Trigonal Sn3GeC2Pb2 from first principles

Sn3GeC2Pb2 was modelled from Sn3Ge3Si2 (R3m; itself made from Ge by substitution) by replacing Si by Pb, then replacing 66.7% of the Ge by C in an ordered pattern.

PBEsol: plane-wave DFT (our DFT code), gave the structure
HSE06: hybrid DFT (our DFT code), relaxed for itself

Computing times, on virtual CPUs of a shared AMD EPYC server
Method | k-points | One run
PBEsol (our DFT code) | 9×9×9 | 1.7 min on 1 CPU
SCAN+rVV10 (VASP) | 9×9×9 | not given
r2SCAN (our DFT code) | 9×9×9 | 1.8 min on 1 CPU
HSE06 (our DFT code) | 7×7×7 | 87 s on 8 CPUs
One run is the wall time to compute the 8-atom cell from scratch, at fixed geometry with those k-points, plus any analysis of its bands, orbitals and charges, which differs between methods.

An atom moved by 0.9 Å as the cell relaxed, so its bonds may not be those that it was built with. The cell's proportions changed by 50% as it relaxed. A machine-learned potential finds that this structure, once disturbed, distorts and gains at least 36 meV per atom. The formation energy's elemental references include diamond-cubic C. HSE06 tends to make a metal's bands too wide and its moments too large, so a GGA is often nearer to measurement. The density of states is a broadened average over interpolated bands, and can be 20% or more from the value at the Fermi level itself.

The crystal is trigonal (R3m). Its primitive cell in JSON:
{"lattice_angstrom": [[1.7568, 3.0429, 0.0], [-1.7568, 3.0429, 0.0], [0.0, -2.0286, 17.303]], "species": ["Pb", "Pb", "C", "C", "Ge", "Sn", "Sn", "Sn"], "fractional": [[0.9914, 0.9914, 0.9743], [0.5549, 0.5549, 0.6646], [0.3052, 0.3052, 0.9156], [0.8131, 0.8131, 0.4394], [0.2692, 0.2692, 0.8076], [0.4944, 0.4944, 0.4832], [0.7706, 0.7706, 0.3118], [0.0512, 0.0512, 0.1535]]}

At 0 K, PBEsol finds a vibration that is very soft or unstable. In PBEsol it is unstable against its elements.

Property | Method and value
Formation energy (eV/atom) | PBEsol gives 0.684, HSE06 gives 0.762
Volume per atom (Å³) | PBEsol gives 23.12, HSE06 gives 23.82
Density of states within 0.4 eV of E_F (states/eV per atom) | PBEsol gives 0.37, HSE06 gives 0.29

It has no band gap in PBEsol. It has none in HSE06 either.